Relaxed structures: Na2ZnSnO4

Films of Na2ZnSnO4 with (010) faces were cut to different thicknesses. Each has the bulk's composition, and bare surfaces. Indices refer to the conventional cell of the ordered crystal (C2/m). On the hexagonal axes of the simpler crystal in which Zn and Sn aren't told apart, (010) is of the type {11-20}. The in-plane lattice was held at the bulk's, and all atoms relaxed.

Na2ZnSnO4 (C2/m), relaxed in PBEsol (GPAW):
{"group": "C2/m", "cell": {"a": 10.912, "b": 3.136, "c": 5.423, "beta": 99.72}, "sites": [["Na", "4i", 0.2463, 0.5, 0.7355], ["O", "4i", 0.1012, 0.5, 0.3565], ["O", "4i", 0.1069, 0, 0.8817], ["Sn", "2b", 0, 0.5, 0], ["Zn", "2c", 0, 0, 0.5]]}

The (010) surface of Na2ZnSnO4 (C2/m), 4.7 Å film, relaxed in PBEsol (GPAW):
24
Lattice="5.4229 -0.0004 0 -1.8426 10.7553 0 0 0 16.1432" pbc="T T F"
Na 3.794 3.008 6.275
Na -0.213 7.747 6.275
O 1.615 1.008 6.404
O 1.965 9.747 6.404
Sn 0 0 6.608
O 0.191 4.381 6.574
O 3.389 6.374 6.574
Zn 1.79 5.377 6.747
Zn 2.711 0 8.072
O 4.497 1.179 8.072
Na 1.046 2.772 8.072
O 2.905 4.041 8.072
Sn -0.921 5.378 8.072
O 0.675 6.714 8.072
Na 2.535 7.983 8.072
O -0.916 9.576 8.072
Zn 1.79 5.377 9.396
Sn 0 0 9.535
O 0.191 4.381 9.569
O 3.389 6.374 9.569
O 1.615 1.008 9.739
O 1.965 9.747 9.739
Na 3.794 3.008 9.868
Na -0.213 7.747 9.868

The (010) surface of Na2ZnSnO4 (C2/m), 6.3 Å film, relaxed in PBEsol (GPAW):
32
Lattice="5.4229 -0.0004 0 -1.8426 10.7553 0 0 0 17.7148" pbc="T T F"
O 1.6 1.037 6.401
Na 3.453 2.676 6.382
Na 0.127 8.079 6.382
O 1.98 9.718 6.401
O 0.196 4.304 6.529
O 3.384 6.451 6.529
Sn 0 0 6.754
Zn 1.79 5.377 6.789
Sn -0.921 5.378 7.82
Zn 2.711 0 7.997
Na 0.938 2.727 8.016
Na 2.643 8.028 8.016
O 4.456 1.158 8.099
O 2.855 4.177 8.105
O 0.725 6.578 8.105
O -0.875 9.597 8.099
O 1.647 1.201 9.61
O 0.046 4.219 9.616
O 3.534 6.536 9.616
O 1.934 9.554 9.61
Na 3.564 2.65 9.698
Zn 1.79 5.377 9.718
Na 0.016 8.105 9.698
Sn 0 0 9.895
Zn 2.711 0 10.926
Sn -0.921 5.378 10.961
O 4.305 1.073 11.186
O -0.725 9.681 11.186
Na 1.049 2.702 11.333
O 2.902 4.34 11.314
O 0.679 6.415 11.314
Na 2.532 8.053 11.333

The (010) surface of Na2ZnSnO4 (C2/m), 7.9 Å film, relaxed in PBEsol (GPAW):
40
Lattice="5.4229 -0.0004 0 -1.8426 10.7553 0 0 0 19.2865" pbc="T T F"
Na 3.716 2.938 6.297
Na -0.135 7.817 6.297
O 1.624 1 6.382
O 1.956 9.755 6.382
Sn 0 0 6.639
O 0.165 4.325 6.588
O 3.415 6.43 6.588
Zn 1.79 5.377 6.805
Zn 2.711 0 8.016
Na 1.015 2.751 8.016
Sn -0.921 5.378 7.996
Na 2.565 8.004 8.016
O 4.541 1.173 8.077
O 2.841 4.132 8.064
O 0.739 6.623 8.064
O -0.961 9.582 8.077
Sn 0 0 9.643
O 1.733 1.055 9.643
Na 3.595 2.686 9.643
O 0.014 4.322 9.643
Zn 1.79 5.377 9.643
O 3.566 6.433 9.643
Na -0.015 8.069 9.643
O 1.847 9.7 9.643
O 4.541 1.173 11.21
O 2.841 4.132 11.222
O 0.739 6.623 11.222
O -0.961 9.582 11.21
Zn 2.711 0 11.271
Na 1.015 2.751 11.27
Sn -0.921 5.378 11.29
Na 2.565 8.004 11.27
Zn 1.79 5.377 12.481
Sn 0 0 12.647
O 0.165 4.325 12.698
O 3.415 6.43 12.698
O 1.624 1 12.904
O 1.956 9.755 12.904
Na 3.716 2.938 12.99
Na -0.135 7.817 12.99
